Computed properties of Zr2RuNb2N5 (R3m)

This crystal was modelled from Zr2TaNb2N5 (R3m; itself made from NbN by substitution) by replacing Ta by Ru.

VASP relaxed the cell in PBEsol, with PBE PAW potentials (N, Zr_sv, Nb_sv, Ru_pv), a 520 eV cutoff, Gaussian smearing of 0.1 eV. A copy was also relaxed with the machine-learned potential PET-OMAD-S.

Computing times, on virtual CPUs of a shared server
Method | k-points | One run
PBEsol (VASP) | 11×11×11 | 2.2 min on 8 CPUs
r2SCAN+rVV10 (VASP) | 11×11×11 | 6.7 min on 8 CPUs
PET-OMAD-S | n/a | under 1 s on 1 CPU
One run is the wall time to compute the 10-atom cell from scratch, at fixed geometry with those k-points, plus any analysis of its bands, orbitals and charges, which differs between methods.

A machine-learned potential finds that this structure, once disturbed, distorts and gains at least 8 meV per atom. The density of states is a broadened average over interpolated bands, and can be 20% or more from the value at the Fermi level itself. In a related crystal, the density of states at E_F still moved on a denser k-mesh.

{"space_group": "R3m (No. 160, hexagonal axes)", "abc_angstrom": [3.18, 3.18, 36.884], "angles": [90, 90, 120], "sites": [["N", "3a", 0, 0, 0.9977], ["N", "3a", 0, 0, 0.396], ["N", "3a", 0, 0, 0.8006], ["N", "3a", 0, 0, 0.2026], ["N", "3a", 0, 0, 0.6063], ["Zr", "3a", 0, 0, 0.098], ["Zr", "3a", 0, 0, 0.904], ["Nb", "3a", 0, 0, 0.6968], ["Nb", "3a", 0, 0, 0.501], ["Ru", "3a", 0, 0, 0.2971]]}

Formation energy (eV/atom): PBEsol gives −1.207, PET-OMAD-S gives −1.185
Volume per atom (Å³): PBEsol gives 10.77, PET-OMAD-S gives 10.74
Bulk modulus (GPa): PET-OMAD-S gives 258
Density of states at E_F (states/eV per atom): PBEsol gives 0.28

It has no band gap in PBEsol.

At 0 K, PET-OMAD-S finds it unstable, with imaginary vibration in a supercell of 40 atoms (down to 206i cm⁻¹).